Relaxed structures: TiNb2N3

In TiNb2N3, every Ti atom was replaced by Zr, Mo or Hf. Each began in the structure of TiNb2N3, and the atoms and the lattice relaxed within its symmetry.

TiNb2N3 (P-3m1), unstable to distortion according to a learned potential, relaxed in LDA (VASP):
{"group": "P-3m1", "cell": {"a": 3.029, "c": 7.626}, "sites": [["N", "1a", 0, 0, 0], ["N", "2d", "1/3", "2/3", 0.6516], ["Nb", "2d", "1/3", "2/3", 0.1752], ["Ti", "1b", 0, 0, 0.5]]}

ZrNb2N3 (P-3m1), unstable to distortion according to a learned potential, relaxed in PBE (GPAW):
{"group": "P-3m1", "cell": {"a": 3.16, "c": 7.716}, "sites": [["N", "1a", 0, 0, 0], ["N", "2d", "1/3", "2/3", 0.6738], ["Nb", "2d", "1/3", "2/3", 0.1628], ["Zr", "1b", 0, 0, 0.5]]}

MoNb2N3 (P-3m1), unstable to distortion according to a learned potential, relaxed in PBE (GPAW):
{"group": "P-3m1", "cell": {"a": 3.108, "c": 7.554}, "sites": [["Mo", "1b", 0, 0, 0.5], ["N", "1a", 0, 0, 0], ["N", "2d", "1/3", "2/3", 0.6671], ["Nb", "2d", "1/3", "2/3", 0.1616]]}

HfNb2N3 (P-3m1), unstable to distortion according to a learned potential, relaxed in LDA (VASP):
{"group": "P-3m1", "cell": {"a": 3.114, "c": 7.683}, "sites": [["Hf", "1b", 0, 0, 0.5], ["N", "1a", 0, 0, 0], ["N", "2d", "1/3", "2/3", 0.6638], ["Nb", "2d", "1/3", "2/3", 0.1663]]}

ZrNb2N3 (P-3m1), held on the lattice of TiNb2N3, relaxed in PBE (GPAW):
{"group": "P-3m1", "cell": {"a": 3.064, "c": 7.641}, "sites": [["N", "1a", 0, 0, 0], ["N", "2d", "1/3", "2/3", 0.6734], ["Nb", "2d", "1/3", "2/3", 0.1637], ["Zr", "1b", 0, 0, 0.5]]}
